Relaxed structures: Sb2Te3

In Sb2Te3, every Sb atom was replaced by Al, As or Bi. Each began in the structure of Sb2Te3, and the atoms and the lattice relaxed within its symmetry.

Sb2Te3 (R-3c), relaxed in B1WC (VASP):
{"group": "R-3c", "cell": {"a": 7.52, "c": 21.002}, "sites": [["Sb", "12c", 0, 0, 0.1604], ["Te", "18e", 0, 0.3106, 0.25]]}

Al2Te3 (R-3c), relaxed in r2SCAN (VASP):
{"group": "R-3c", "cell": {"a": 7.015, "c": 19.017}, "sites": [["Al", "12c", 0, 0, 0.1514], ["Te", "18e", 0, 0.3048, 0.75]]}

Al2Te3 (R-3c), relaxed in PBEsol (VASP):
{"group": "R-3c", "cell": {"a": 6.978, "c": 18.866}, "sites": [["Al", "12c", 0, 0, 0.1515], ["Te", "18e", 0, 0.3045, 0.25]]}

As2Te3 (R-3c), unstable to distortion according to a learned potential, relaxed in r2SCAN (VASP):
{"group": "R-3c", "cell": {"a": 7.23, "c": 20.197}, "sites": [["As", "12c", 0, 0, 0.1631], ["Te", "18e", 0, 0.3085, 0.25]]}

As2Te3 (R-3c), unstable to distortion according to a learned potential, relaxed in PBEsol (VASP):
{"group": "R-3c", "cell": {"a": 7.158, "c": 19.731}, "sites": [["As", "12c", 0, 0, 0.1582], ["Te", "18e", 0, 0.3094, 0.75]]}

Bi2Te3 (R-3c), relaxed in r2SCAN (VASP):
{"group": "R-3c", "cell": {"a": 7.916, "c": 21.264}, "sites": [["Bi", "12c", 0, 0, 0.1543], ["Te", "18e", 0, 0.302, 0.25]]}

Bi2Te3 (R-3c), relaxed in B1WC (VASP):
{"group": "R-3c", "cell": {"a": 7.815, "c": 20.83}, "sites": [["Bi", "12c", 0, 0, 0.1526], ["Te", "18e", 0, 0.3008, 0.75]]}

As2Te3 (R-3c), held on the lattice of Sb2Te3, relaxed in r2SCAN (VASP):
{"group": "R-3c", "cell": {"a": 7.682, "c": 21.295}, "sites": [["As", "12c", 0, 0, 0.1753], ["Te", "18e", 0, 0.289, 0.75]]}

As2Te3 (R-3c), held on the lattice of Sb2Te3, relaxed in PBEsol (VASP):
{"group": "R-3c", "cell": {"a": 7.601, "c": 20.945}, "sites": [["As", "12c", 0, 0, 0.1701], ["Te", "18e", 0, 0.2912, 0.25]]}
